Crystal record: Zn8Se3Te5 (P3m1)

The starting structure is that of ZnTe (P6_3mc), with 3/8 of the Te replaced by Se in one ordered arrangement.

Our DFT code relaxed the cell in r2SCAN, with our DFT code's soft PAW datasets, plane waves to 500 eV, Gaussian smearing of 0.02 eV. That geometry also served for the hybrid HSE06 (VASP).

Computing times, on virtual CPUs of a shared AMD EPYC server
Method | k-points | One run
r2SCAN (our DFT code) | 8×8×1 | 1.9 min on 1 CPU
MGGAC (VASP) | 8×8×1 | not given
r2SCAN+rVV10 (VASP) | 8×8×1 | not given
DD-RSH-CAM (VASP) | 4×4×1 | not given
HSE06 (VASP) | 4×4×1 | not given
One run is the wall time to compute the 16-atom cell from scratch, at fixed geometry with those k-points, plus any analysis of its bands, orbitals and charges, which differs between methods. One run of DD-RSH-CAM (VASP) leaves out the run for its permittivity. Semilocal runs correct the energies, forces and stresses of HSE06 (VASP) for a coarse k-mesh, and a single run's time leaves them out.

Spin-orbit coupling is left out of the properties listed below, though the crystal holds Te. For the thermal conductivity, force constants were fitted to randomly displaced supercells, with k-meshes of their own, for the phonons' Boltzmann equation with three-phonon, four-phonon and isotope scattering. The crystal is perfect, ordered and at its 0 K volume, and conduction and scattering by electrons are left out. With r2SCAN or PBEsol, half of about 90 measured crystals came within a fifth and nine in ten within a factor of 2, not counting the softest and most anharmonic, for which no value is given. A random alloy can conduct several times less than an ordered one, and tens of times less if its masses differ widely. A learned potential lacks long-range dipole forces, and is typically 10 to 25% from DFT. The HSE06 k-mesh is coarse, which can put its gap about 0.1 eV off.

The crystal is trigonal (P3m1). Its primitive cell in POSCAR format:
Zn8Se3Te5
1.0
4.2013 0 0
-2.1006 3.6384 0
0 0 27.6089
Zn Se Te
8 3 5
Direct
0.3333 0.6667 0.9937
0.6667 0.3333 0.1245
0.3333 0.6667 0.2549
0.6667 0.3333 0.3705
0.3333 0.6667 0.5012
0.6667 0.3333 0.6317
0.3333 0.6667 0.7472
0.6667 0.3333 0.8782
0.3333 0.6667 0.344
0.6667 0.3333 0.7207
0.6667 0.3333 0.9672
0.3333 0.6667 0.0897
0.6667 0.3333 0.22
0.6667 0.3333 0.4665
0.3333 0.6667 0.5968
0.3333 0.6667 0.8432

Band gap (eV): r2SCAN gives 1.03, HSE06 gives 1.50
Formation energy (eV/atom): r2SCAN gives −0.638
Volume per atom (Å³): r2SCAN gives 26.38
Mean lattice thermal conductivity at 300 K (W/(m K)): r2SCAN gives 9.01

In r2SCAN the gap is direct; the valence edge is mainly Te p. BLYP in the program Quantum ESPRESSO disagrees on the band gap, giving 0.49 eV. PBEsol in our DFT code disagrees on the band gap, giving 0.51 eV.

At 0 K, r2SCAN finds no imaginary vibration at the zone centre.